Relaxed structures: CrN

Biaxial strain was applied to CrN in the (100) plane. Positive strain is tensile. The atoms and the rest of the lattice relaxed, so that the only stress is the imposed one.

CrN (I4/mmm), -2.4% biaxial strain in the (100) plane, spin-polarized, relaxed in PBEsol (VASP):
{"group": "Immm", "cell": {"a": 2.815, "b": 2.935, "c": 3.962}, "sites": [["Cr", "2c", 0, 0, 0.5], ["N", "2a", 0, 0, 0]]}

CrN (I4/mmm), -1.2% biaxial strain in the (100) plane, spin-polarized, relaxed in PBEsol (VASP):
{"group": "Immm", "cell": {"a": 2.849, "b": 2.908, "c": 4.011}, "sites": [["Cr", "2c", 0, 0, 0.5], ["N", "2a", 0, 0, 0]]}

CrN (I4/mmm), +1.2% biaxial strain in the (100) plane, spin-polarized, relaxed in PBEsol (VASP):
{"group": "Immm", "cell": {"a": 2.86, "b": 2.919, "c": 4.108}, "sites": [["Cr", "2c", 0, 0, 0.5], ["N", "2a", 0, 0, 0]]}

CrN (I4/mmm), +2.4% biaxial strain in the (100) plane, spin-polarized, relaxed in PBEsol (VASP):
{"group": "Immm", "cell": {"a": 2.833, "b": 2.953, "c": 4.157}, "sites": [["Cr", "2c", 0, 0, 0.5], ["N", "2a", 0, 0, 0]]}

CrN (I4/mmm), +2.4% biaxial strain in the (100) plane, other dimensions held, spin-polarized, relaxed in PBEsol (VASP):
{"group": "Immm", "cell": {"a": 2.884, "b": 2.953, "c": 4.157}, "sites": [["Cr", "2c", 0, 0, 0.5], ["N", "2a", 0, 0, 0]]}
